Relaxed structures: La3YO6

In La3YO6, every Y atom was replaced by Al, Sc or Lu. Each began in the structure of La3YO6, and the atoms and the lattice relaxed within its symmetry.

La3AlO6 (started in Pm), relaxed in PBEsol (VASP) (doubtful: it relaxed to a cell whose proportions differ from the given one's by over 8%):
{"group": "Amm2", "cell": {"a": 3.83, "b": 9.537, "c": 7.902}, "sites": [["Al", "2a", 0, 0, 0.2763], ["La", "2a", 0, 0, 0.6716], ["La", "4e", 0.5, 0.1931, 0.0073], ["O", "2a", 0, 0, 0.0165], ["O", "2b", 0.5, 0, 0.2323], ["O", "4d", 0, 0.1517, 0.4243], ["O", "4e", 0.5, 0.1454, 0.7201]]}

La3ScO6 (Pm), relaxed in r2SCAN (VASP):
{"group": "Pm", "cell": {"a": 6.343, "b": 3.921, "c": 6.344, "beta": 95.96}, "sites": [["La", "1a", 0.3141, 0, 0.2642], ["La", "1b", 0.197, 0.5, 0.7578], ["La", "1b", 0.8077, 0.5, 0.147], ["O", "1a", 0.0169, 0, 0.9669], ["O", "1a", 0.3977, 0, 0.657], ["O", "1a", 0.707, 0, 0.3476], ["O", "1b", 0.1249, 0.5, 0.3846], ["O", "1b", 0.4346, 0.5, 0.0749], ["O", "1b", 0.7857, 0.5, 0.7356], ["Sc", "1a", 0.7143, 0, 0.6642]]}

La3ScO6 (started in Pm), relaxed in PBEsol (VASP) (doubtful: it relaxed to a cell whose proportions differ from the given one's by over 8%):
{"group": "Amm2", "cell": {"a": 3.883, "b": 9.339, "c": 8.458}, "sites": [["La", "2a", 0, 0, 0.6861], ["La", "4e", 0.5, 0.1941, 0.9976], ["O", "2a", 0, 0, 0.9811], ["O", "2b", 0.5, 0, 0.2124], ["O", "4d", 0, 0.1546, 0.4488], ["O", "4e", 0.5, 0.1554, 0.7203], ["Sc", "2a", 0, 0, 0.2869]]}

La3ScO6 (Pm), held on the lattice of La3YO6, relaxed in r2SCAN (VASP):
{"group": "Pm", "cell": {"a": 6.046, "b": 3.878, "c": 6.692, "beta": 90.22}, "sites": [["La", "1a", 0.2465, 0, 0.3287], ["La", "1b", 0.1692, 0.5, 0.8209], ["La", "1b", 0.7536, 0.5, 0.1787], ["O", "1a", 0.3522, 0, 0.6984], ["O", "1a", 0.652, 0, 0.3831], ["O", "1a", 0.9818, 0, 0.0293], ["O", "1b", 0.0589, 0.5, 0.4609], ["O", "1b", 0.377, 0.5, 0.1297], ["O", "1b", 0.7306, 0.5, 0.7883], ["Sc", "1a", 0.6781, 0, 0.682]]}

La3ScO6 (Pm), held on the lattice of La3YO6, relaxed in PBEsol (VASP):
{"group": "Pm", "cell": {"a": 5.966, "b": 3.852, "c": 6.653, "beta": 90.18}, "sites": [["La", "1a", 0.2448, 0, 0.3303], ["La", "1b", 0.1722, 0.5, 0.8218], ["La", "1b", 0.7535, 0.5, 0.1764], ["O", "1a", 0.3536, 0, 0.6961], ["O", "1a", 0.6524, 0, 0.38], ["O", "1a", 0.9836, 0, 0.0274], ["O", "1b", 0.0555, 0.5, 0.4647], ["O", "1b", 0.3738, 0.5, 0.1329], ["O", "1b", 0.7282, 0.5, 0.7908], ["Sc", "1a", 0.6823, 0, 0.6796]]}
